Computed properties of BiSb3Te6 (C2/c)

BiSb3Te6 was built from BiSb3Te6 (Imm2; itself made from Sb2Te3 by substitution) by rearranging the Sb and Bi atoms into a pattern of space group C2/c.

How was it computed?
The geometry is from PBEsol (VASP, 450 eV cutoff) under symmetry constraints. Values from the machine-learned potential PET-OMat-S follow a separate relaxation.

Computing times, on virtual CPUs of a shared Intel Xeon server
Method | k-points | One run
PBEsol (VASP) | 5×5×5 | 3.2 min on 12 CPUs
r2SCAN (VASP) | 5×5×5 | 6.3 min on 16 CPUs
PET-OMat-S | n/a | under 1 s on 1 CPU
One run is the wall time to compute the 20-atom cell from scratch, at fixed geometry with those k-points, plus any analysis of its bands, orbitals and charges, which differs between methods.

The density of states is a broadened average over interpolated bands, and can be 20% or more from the value at the Fermi level itself. The k-mesh alone changes the proportions of a cell here by 7.0%, so axial ratios and single lattice constants are uncertain by about that much. The k-mesh alone can make changes of about 3% in the density of states, so its trend here is hardly resolved.

What does the calculation predict?
Property | Method and value
Formation energy (eV/atom) | PBEsol gives −0.022, PET-OMat-S gives −0.017
Volume per atom (Å³) | PBEsol gives 30.99, PET-OMat-S gives 33.35
Density of states within 0.4 eV of E_F (states/eV per atom) | PBEsol gives 0.59

It has no band gap in PBEsol, and the states at the Fermi level are mainly Te p and Sb p.

What has been measured?
A sample of this composition has been made, with a cell that fits R-3m (Serrano-Sánchez et al., 2017).

What is known of its stability?
At 0 K, PET-OMat-S finds a vibration that is very soft or unstable. In PBEsol another ordering, of space group C2, lies 3 meV/atom lower.

Where are the atoms?
Monoclinic, C2/c (No. 15), with a = 7.947 Å, b = 22.350 Å, c = 7.392 Å, β = 109.2°
Sb 4e (0, 0.3477, 1/4), 4e (0, 0.1502, 1/4), 4e (0, 0.5515, 1/4)
Bi 4e (0, 0.0500, 3/4)
Te 8f (0.255, 0.1458, 0.004), 8f (0.245, 0.5541, 0.002), 4d (1/4, 3/4, 0), 4e (0, 0.2468, 3/4)